Relaxed structures: WMoCo6

The amount of Ni in WMoCo6 was varied, by putting it in place of one Co atom (site 1 of 2) in cells of 24, 16 and 8 atoms. In each cell the atoms and the lattice relaxed.

Ni substituting for Co (site 1 of 2) in WMoCo6 (P-6m2), 5.56% Ni, spin-polarized, relaxed in PBE (VASP):
24
Lattice="2.5563 -4.4131 -4.0895 -5.1126 0 -4.0895 2.5563 4.4131 -4.0895" pbc="T T T"
Co -1.242 -2.225 -8.181
Co 1.242 -2.225 -8.177
Mo 0 0.009 -8.179
Co 2.555 0.043 -8.176
Mo 5.098 0.008 -8.178
Co -1.321 2.19 -8.182
W -2.555 -1.484 -6.152
Co -1.248 -3.661 -6.127
Co 1.246 -3.664 -6.129
Co -0.002 -1.508 -6.136
W 2.556 -1.476 -6.134
Co -3.803 0.749 -6.139
Co -1.309 0.752 -6.141
Co 1.311 0.753 -6.136
Co 3.801 0.753 -6.133
Co -2.554 2.905 -6.132
W -0.001 2.929 -6.117
Co 2.556 2.909 -6.134
Co -1.235 -2.223 -4.086
Co 1.236 -2.226 -4.088
Ni -2.556 0.043 -4.089
Mo 0.015 0.008 -4.091
Co 2.558 0.043 -4.092
Co 1.32 2.187 -4.091

Ni substituting for Co (site 1 of 2) in WMoCo6 (P-6m2), 8.33% Ni, spin-polarized, relaxed in PBE (VASP):
16
Lattice="5.118 0 0 -2.559 4.411 0 0 0 8.1795" pbc="T T T"
Mo 0 0.024 0
Ni 2.559 0.047 0
Co 1.319 2.195 0
Co 3.799 2.195 0
Co 1.312 0.75 2.049
Co 3.806 0.75 2.049
Co 2.559 2.905 2.038
W 0 2.925 2.063
Mo 0 0.002 4.09
Co 2.559 0.037 4.09
Co 1.324 2.183 4.09
Co 3.794 2.183 4.09
Co 1.312 0.75 6.13
Co 3.806 0.75 6.13
W 0 2.925 6.117
Co 2.559 2.905 6.142

Ni substituting for Co (site 1 of 2) in WMoCo6 (P-6m2), 16.7% Ni, spin-polarized, relaxed in PBE (VASP):
8
Lattice="0 0 4.0933 5.1322 0 0 -2.5661 4.4038 0" pbc="T T T"
Mo 0 0.028 0
Ni 2.566 0.039 0
Co 1.328 2.194 0
Co 3.804 2.194 0
Co 1.315 0.743 2.047
Co 3.817 0.743 2.047
W 0 2.902 2.047
Co 2.566 2.9 2.047
